Relaxed structures: RuBi2

The crystal structure of RuBi2 was changed from C2/m to Fm-3m or Pnnm. The composition was held, and the atoms and the lattice relaxed within each structure's symmetry.

RuBi2 (C2/m), relaxed in r2SCAN (our DFT code):
{"group": "C2/m", "cell": {"a": 13.56, "b": 3.941, "c": 6.159, "beta": 108.32}, "sites": [["Bi", "4i", 0.0952, 0.5, 0.2964], ["Bi", "4i", 0.1578, 0, 0.8444], ["Ru", "4i", 0.2361, 0, 0.3233]]}

RuBi2 (C2/m), relaxed in vdW-DF3-opt1 (Quantum ESPRESSO):
{"group": "C2/m", "cell": {"a": 13.238, "b": 3.932, "c": 5.999, "beta": 106.66}, "sites": [["Bi", "4i", 0.088, 0.5, 0.2966], ["Bi", "4i", 0.1549, 0, 0.8428], ["Ru", "4i", 0.2351, 0, 0.3294]]}

RuBi2 (C2/m), relaxed in LDA (VASP):
{"group": "C2/m", "cell": {"a": 13.097, "b": 3.898, "c": 5.956, "beta": 107.23}, "sites": [["Bi", "4i", 0.0877, 0.5, 0.294], ["Bi", "4i", 0.1545, 0, 0.8404], ["Ru", "4i", 0.2351, 0, 0.328]]}

RuBi2 (C2/m), relaxed in SCAN (VASP):
{"group": "C2/m", "cell": {"a": 13.362, "b": 3.909, "c": 6.164, "beta": 109.6}, "sites": [["Bi", "4i", 0.0935, 0.5, 0.2905], ["Bi", "4i", 0.1554, 0, 0.8414], ["Ru", "4i", 0.2364, 0, 0.3209]]}

RuBi2 (Fm-3m), relaxed in PBEsol (our DFT code):
{"group": "Fm-3m", "cell": {"a": 6.597}, "sites": [["Bi", "8c", 0.25, 0.25, 0.25], ["Ru", "4a", 0, 0, 0]]}

RuBi2 (Fm-3m), relaxed in vdW-DF3-opt1 (Quantum ESPRESSO):
{"group": "Fm-3m", "cell": {"a": 6.625}, "sites": [["Bi", "8c", 0.25, 0.25, 0.25], ["Ru", "4a", 0, 0, 0]]}

RuBi2 (Fm-3m), relaxed in LDA (VASP):
{"group": "Fm-3m", "cell": {"a": 6.565}, "sites": [["Bi", "8c", 0.25, 0.25, 0.25], ["Ru", "4a", 0, 0, 0]]}

RuBi2 (Fm-3m), relaxed in SCAN (VASP):
{"group": "Fm-3m", "cell": {"a": 6.618}, "sites": [["Bi", "8c", 0.25, 0.25, 0.25], ["Ru", "4a", 0, 0, 0]]}

RuBi2 (Fm-3m), relaxed in HSE06 (our DFT code):
{"group": "Fm-3m", "cell": {"a": 6.596}, "sites": [["Bi", "8c", 0.25, 0.25, 0.25], ["Ru", "4a", 0, 0, 0]]}

RuBi2 (Pnnm), relaxed in PBEsol (our DFT code):
{"group": "Pnnm", "cell": {"a": 6.191, "b": 6.905, "c": 3.298}, "sites": [["Bi", "4g", 0.1868, 0.3534, 0], ["Ru", "2a", 0, 0, 0]]}

RuBi2 (Pnnm), relaxed in vdW-DF3-opt1 (Quantum ESPRESSO):
{"group": "Pnnm", "cell": {"a": 6.208, "b": 6.936, "c": 3.315}, "sites": [["Bi", "4g", 0.1867, 0.3538, 0], ["Ru", "2a", 0, 0, 0]]}

RuBi2 (Pnnm), relaxed in LDA (VASP):
{"group": "Pnnm", "cell": {"a": 6.155, "b": 6.866, "c": 3.283}, "sites": [["Bi", "4g", 0.1871, 0.3531, 0], ["Ru", "2a", 0, 0, 0]]}

RuBi2 (Pnnm), relaxed in SCAN (VASP):
{"group": "Pnnm", "cell": {"a": 6.173, "b": 6.919, "c": 3.331}, "sites": [["Bi", "4g", 0.1874, 0.3549, 0], ["Ru", "2a", 0, 0, 0]]}

RuBi2 (Pnnm), relaxed in HSE06 (our DFT code):
{"group": "Pnnm", "cell": {"a": 6.174, "b": 6.922, "c": 3.294}, "sites": [["Bi", "4g", 0.1856, 0.3551, 0], ["Ru", "2a", 0, 0, 0]]}
